Relaxed structures: Cs2Pt

In Cs2Pt, every Cs atom was replaced by Li or Na. Each began in the structure of Cs2Pt, and the atoms and the lattice relaxed within its symmetry.

Cs2Pt (P63/mmc), unstable to distortion according to a learned potential, relaxed in PBE (GPAW):
{"group": "P6_3/mmc", "cell": {"a": 5.846, "c": 8.238}, "sites": [["Cs", "2a", 0, 0, 0], ["Cs", "2d", "1/3", "2/3", 0.75], ["Pt", "2c", "1/3", "2/3", 0.25]]}

Li2Pt (P63/mmc), unstable to distortion according to a learned potential, relaxed in PBE (GPAW):
{"group": "P6_3/mmc", "cell": {"a": 4.332, "c": 5.158}, "sites": [["Li", "2a", 0, 0, 0], ["Li", "2d", "1/3", "2/3", 0.75], ["Pt", "2c", "1/3", "2/3", 0.25]]}

Na2Pt (P63/mmc), relaxed in PBE (GPAW):
{"group": "P6_3/mmc", "cell": {"a": 4.941, "c": 6.143}, "sites": [["Na", "2a", 0, 0, 0], ["Na", "2d", "1/3", "2/3", 0.75], ["Pt", "2c", "1/3", "2/3", 0.25]]}
